Relaxed structures: MgPb4S4Se

In MgPb4S4Se, one S atom in 12 (site 4 of 4) was replaced by Te or I. All runs used one cell of 30 atoms, in which the atoms and the lattice relaxed.

MgPb4S4Se (Cm), relaxed in r2SCAN (our DFT code):
{"group": "Cm", "cell": {"a": 7.167, "b": 4.137, "c": 17.311, "beta": 97.94}, "sites": [["Mg", "2a", 0.3977, 0, 0.1931], ["Pb", "2a", 0.0029, 0, 0.0084], ["Pb", "2a", 0.1013, 0.5, 0.8029], ["Pb", "2a", 0.1987, 0, 0.5974], ["Pb", "2a", 0.2972, 0.5, 0.3923], ["S", "2a", 0.2058, 0.5, 0.1171], ["S", "2a", 0.3026, 0, 0.9081], ["S", "2a", 0.4009, 0.5, 0.7024], ["S", "2a", 0.499, 0, 0.4968], ["Se", "2a", 0.0937, 0, 0.2815]]}

MgPb4S4Se (Cm), relaxed in PBEsol (our DFT code):
{"group": "Cm", "cell": {"a": 7.103, "b": 4.1, "c": 17.078, "beta": 97.98}, "sites": [["Mg", "2a", 0.3977, 0, 0.1932], ["Pb", "2a", 0.0031, 0, 0.0084], ["Pb", "2a", 0.1015, 0.5, 0.8032], ["Pb", "2a", 0.1988, 0, 0.5978], ["Pb", "2a", 0.2974, 0.5, 0.393], ["S", "2a", 0.2056, 0.5, 0.1165], ["S", "2a", 0.3024, 0, 0.9077], ["S", "2a", 0.4008, 0.5, 0.7021], ["S", "2a", 0.4991, 0, 0.4967], ["Se", "2a", 0.0937, 0, 0.2814]]}

MgPb4S4Se (Cm), relaxed in SG4 (VASP):
{"group": "Cm", "cell": {"a": 7.083, "b": 4.089, "c": 17.042, "beta": 97.98}, "sites": [["Mg", "2a", 0.3977, 0, 0.1932], ["Pb", "2a", 0.0032, 0, 0.0089], ["Pb", "2a", 0.1016, 0.5, 0.8034], ["Pb", "2a", 0.1988, 0, 0.5979], ["Pb", "2a", 0.2973, 0.5, 0.3929], ["S", "2a", 0.2056, 0.5, 0.1167], ["S", "2a", 0.3024, 0, 0.9078], ["S", "2a", 0.4008, 0.5, 0.7021], ["S", "2a", 0.499, 0, 0.4964], ["Se", "2a", 0.0935, 0, 0.2808]]}

MgPb4S4Se (Cm), relaxed in r2SCAN+rVV10 (our DFT code):
{"group": "Cm", "cell": {"a": 7.13, "b": 4.116, "c": 17.23, "beta": 97.94}, "sites": [["Mg", "2a", 0.3978, 0, 0.1933], ["Pb", "2a", 0.003, 0, 0.0085], ["Pb", "2a", 0.1014, 0.5, 0.803], ["Pb", "2a", 0.1988, 0, 0.5976], ["Pb", "2a", 0.2973, 0.5, 0.3925], ["S", "2a", 0.2057, 0.5, 0.117], ["S", "2a", 0.3025, 0, 0.9079], ["S", "2a", 0.4008, 0.5, 0.7022], ["S", "2a", 0.499, 0, 0.4967], ["Se", "2a", 0.0937, 0, 0.2813]]}

Te substituting for S (site 4 of 4) in MgPb4S4Se (Cm), 1 in 12, relaxed in r2SCAN (our DFT code):
30
Lattice="-0.004 7.2324 0.0022 -6.2655 -3.6127 0.0022 -2.0988 1.2117 17.2967" pbc="T T T"
S -6.268 1.155 1.636
S -2.044 1.233 1.634
S -4.234 4.855 1.638
Pb -6.27 -1.2 3.469
Pb -4.186 2.415 3.504
Pb -2.097 6.033 3.504
S -4.155 0.017 5.131
S -6.271 3.593 5.133
S -2.117 3.632 5.154
Pb -6.267 1.208 6.992
Pb -2.088 1.206 6.99
Pb -4.18 4.823 6.991
S -4.157 2.425 8.63
S -2.091 6.003 8.63
S -6.289 -1.189 8.659
Pb -2.09 3.617 10.447
Pb -4.183 0.002 10.498
Pb -6.271 3.624 10.5
Se -6.257 1.203 12.301
Se -2.079 1.2 12.299
Se -4.191 4.83 12.304
Mg -6.037 -1.334 13.939
Mg -4.441 2.283 13.958
Mg -2.111 6.319 13.958
S -4.192 0.01 15.235
S -6.283 3.627 15.237
Te -2.106 3.626 15.216
Pb -6.262 1.229 17.293
Pb -4.215 4.844 17.29
Pb -2.108 8.424 17.293

Te substituting for S (site 4 of 4) in MgPb4S4Se (Cm), 1 in 12, relaxed in PBEsol (our DFT code):
30
Lattice="-0.0004 7.1625 0.0005 -6.2031 -3.5808 0.0005 -2.0698 1.195 17.0157" pbc="T T T"
S -6.202 1.146 1.632
S -2.026 1.217 1.632
S -4.177 4.799 1.633
Pb -6.207 -1.191 3.401
Pb -4.14 2.39 3.411
Pb -2.072 5.972 3.411
S -4.119 0.012 5.077
S -6.205 3.562 5.077
S -2.086 3.592 5.083
Pb -6.199 1.191 6.848
Pb -2.063 1.192 6.848
Pb -4.135 4.775 6.848
S -6.211 -1.189 8.533
S -4.132 2.392 8.519
S -2.07 5.964 8.519
Pb -2.065 3.58 10.244
Pb -4.135 -0.001 10.299
Pb -6.203 3.582 10.3
Se -6.226 1.18 12.135
Se -2.067 1.221 12.134
Se -4.115 4.763 12.134
Mg -5.997 -1.313 13.681
Mg -4.346 2.268 13.682
Mg -2.07 6.21 13.682
S -4.137 0.001 15.03
S -6.205 3.582 15.03
Te -2.071 3.583 14.995
Pb -6.163 1.222 16.985
Pb -4.184 4.803 16.985
Pb -2.072 8.308 16.985

Te substituting for S (site 4 of 4) in MgPb4S4Se (Cm), 1 in 12, relaxed in SG4 (VASP):
30
Lattice="-0.0009 7.1417 0.0005 -6.1854 -3.57 0.0005 -2.0643 1.1918 16.9815" pbc="T T T"
S -6.185 1.141 1.63
S -2.018 1.215 1.63
S -4.168 4.787 1.631
Pb -6.188 -1.188 3.392
Pb -4.128 2.383 3.396
Pb -2.066 5.954 3.396
S -4.107 0.012 5.071
S -6.188 3.551 5.072
S -2.082 3.582 5.075
Pb -6.182 1.188 6.832
Pb -2.057 1.189 6.831
Pb -4.124 4.761 6.831
S -6.189 -1.187 8.524
S -4.125 2.383 8.508
S -2.065 5.952 8.508
Pb -2.06 3.57 10.22
Pb -4.123 0 10.281
Pb -6.185 3.572 10.281
Se -6.217 1.171 12.124
Se -2.06 1.228 12.123
Se -4.096 4.745 12.123
Mg -5.986 -1.305 13.645
Mg -4.331 2.266 13.648
Mg -2.066 6.189 13.648
S -4.127 0.003 14.997
S -6.19 3.574 14.998
Te -2.067 3.574 14.967
Pb -6.14 1.222 16.942
Pb -4.178 4.792 16.943
Pb -2.067 8.277 16.942

Te substituting for S (site 4 of 4) in MgPb4S4Se (Cm), 1 in 12, relaxed in r2SCAN+rVV10 (our DFT code):
30
Lattice="-0.0011 7.1937 0.0008 -6.2305 -3.5958 0.0008 -2.0804 1.2011 17.1799" pbc="T T T"
S -6.23 1.147 1.64
S -2.03 1.225 1.64
S -4.203 4.824 1.642
Pb -6.234 -1.196 3.436
Pb -4.158 2.4 3.455
Pb -2.081 5.998 3.455
S -4.133 0.014 5.116
S -6.233 3.573 5.117
S -2.101 3.61 5.13
Pb -6.229 1.198 6.925
Pb -2.074 1.198 6.924
Pb -4.156 4.797 6.925
S -6.244 -1.19 8.615
S -4.143 2.406 8.592
S -2.079 5.982 8.592
Pb -4.156 0 10.408
Pb -6.232 3.6 10.409
Pb -2.076 3.596 10.365
Se -6.238 1.192 12.243
Se -2.074 1.209 12.242
Se -4.15 4.794 12.242
Mg -6.018 -1.321 13.822
Mg -4.376 2.276 13.827
Mg -2.083 6.249 13.827
Te -2.083 3.6 15.14
S -4.158 0.003 15.15
S -6.235 3.6 15.151
Pb -6.198 1.225 17.154
Pb -4.199 4.822 17.154
Pb -2.084 8.351 17.154

I substituting for S (site 4 of 4) in MgPb4S4Se (Cm), 1 in 12, relaxed in r2SCAN (our DFT code):
30
Lattice="-0.0983 7.1679 0.001 -6.2567 -3.4989 0.001 -2.1219 1.2251 17.6113" pbc="T T T"
Pb -4.147 0.145 0.109
Pb -2.33 3.716 0.099
Pb -0.147 7.075 0.109
S -6.366 1.241 1.638
S -2.107 1.28 1.637
S -4.345 4.879 1.646
Pb -6.295 -1.107 3.627
Pb -4.233 2.427 3.651
Pb -2.165 6.008 3.651
S -4.155 0.03 5.244
S -6.308 3.639 5.245
S -2.137 3.604 5.236
Pb -2.075 1.194 7.143
Pb -6.276 1.257 7.144
Pb -4.233 4.814 7.148
S -6.22 -1.15 8.839
S -4.138 2.382 8.775
S -2.079 5.948 8.775
Pb -4.155 0.037 10.646
Pb -6.314 3.637 10.647
Pb -2.122 3.595 10.607
Se -6.208 1.13 12.436
Se -1.931 1.199 12.435
Se -4.158 4.771 12.566
Mg -6.014 -1.269 14.015
Mg -4.749 2.404 14.197
Mg -2.404 6.466 14.197
S -4.336 0.161 15.438
S -6.511 3.732 15.439
I -2.234 3.66 15.446

I substituting for S (site 4 of 4) in MgPb4S4Se (Cm), 1 in 12, relaxed in PBEsol (our DFT code):
30
Lattice="-0.0275 7.1299 -0.0078 -6.1885 -3.5411 -0.0078 -2.0388 1.1771 17.2098" pbc="T T T"
Pb -3.988 0.101 0.033
Pb -6.216 3.419 0.025
Pb -2.24 3.665 0.042
S -6.211 1.149 1.617
S -2.019 1.232 1.625
S -4.212 4.803 1.624
Pb -6.195 -1.166 3.492
Pb -4.14 2.381 3.49
Pb -2.079 5.951 3.49
S -4.109 0.009 5.145
S -6.197 3.57 5.137
S -2.08 3.572 5.13
Pb -6.188 1.201 6.927
Pb -2.053 1.185 6.935
Pb -4.133 4.757 6.928
S -6.152 -1.191 8.638
S -4.127 2.366 8.622
S -2.059 5.948 8.622
Pb -2.056 3.558 10.303
Pb -4.113 0.008 10.393
Pb -6.199 3.574 10.386
Se -6.23 1.133 12.258
Se -2.015 1.256 12.266
Se -4.038 4.703 12.272
Mg -5.914 -1.329 13.737
Mg -4.395 2.248 13.757
Mg -2.091 6.239 13.757
S -4.132 0.021 15.139
S -6.219 3.584 15.131
I -2.076 3.57 15.17

I substituting for S (site 4 of 4) in MgPb4S4Se (Cm), 1 in 12, relaxed in SG4 (VASP):
30
Lattice="-0.0275 7.1059 -0.0095 -6.1677 -3.5292 -0.0095 -2.0251 1.1692 17.1712" pbc="T T T"
Pb -3.964 0.105 0.021
Pb -6.194 3.397 0.011
Pb -2.24 3.656 0.029
S -6.188 1.136 1.614
S -2.004 1.23 1.624
S -4.201 4.789 1.622
Pb -6.173 -1.163 3.48
Pb -4.125 2.372 3.468
Pb -2.07 5.932 3.468
S -4.092 0.01 5.139
S -6.175 3.555 5.129
S -2.074 3.561 5.119
Pb -6.166 1.195 6.904
Pb -2.044 1.182 6.914
Pb -4.116 4.74 6.905
S -6.125 -1.191 8.624
S -4.118 2.357 8.608
S -2.053 5.933 8.608
Pb -2.045 3.544 10.27
Pb -4.096 0.007 10.373
Pb -6.175 3.56 10.364
Se -6.219 1.126 12.244
Se -2.01 1.262 12.254
Se -4.014 4.681 12.253
Mg -5.894 -1.324 13.702
Mg -4.361 2.236 13.714
Mg -2.071 6.204 13.714
S -4.108 0.014 15.105
S -6.187 3.567 15.095
I -2.06 3.553 15.144

I substituting for S (site 4 of 4) in MgPb4S4Se (Cm), 1 in 12, relaxed in r2SCAN+rVV10 (our DFT code):
30
Lattice="-0.0544 7.1415 -0.0096 -6.2119 -3.5236 -0.0096 -2.0481 1.1825 17.436" pbc="T T T"
Pb -4.037 0.116 0.053
Pb -2.271 3.681 0.054
Pb -0.067 6.993 0.053
S -6.262 1.178 1.618
S -2.044 1.248 1.628
S -4.256 4.827 1.626
Pb -6.226 -1.146 3.549
Pb -4.169 2.392 3.562
Pb -2.104 5.969 3.562
S -4.117 0.014 5.205
S -6.23 3.59 5.195
S -2.097 3.581 5.187
Pb -6.215 1.221 7.035
Pb -2.058 1.185 7.045
Pb -4.166 4.775 7.037
S -4.126 2.368 8.718
S -2.061 5.944 8.718
S -6.169 -1.178 8.752
Pb -4.126 0.02 10.538
Pb -6.239 3.595 10.529
Pb -2.071 3.566 10.465
Se -6.217 1.133 12.38
Se -1.983 1.231 12.39
Se -4.073 4.721 12.431
Mg -5.93 -1.316 13.903
Mg -4.492 2.291 13.97
Mg -2.178 6.3 13.97
S -4.176 0.059 15.298
S -6.299 3.619 15.289
I -2.108 3.587 15.337
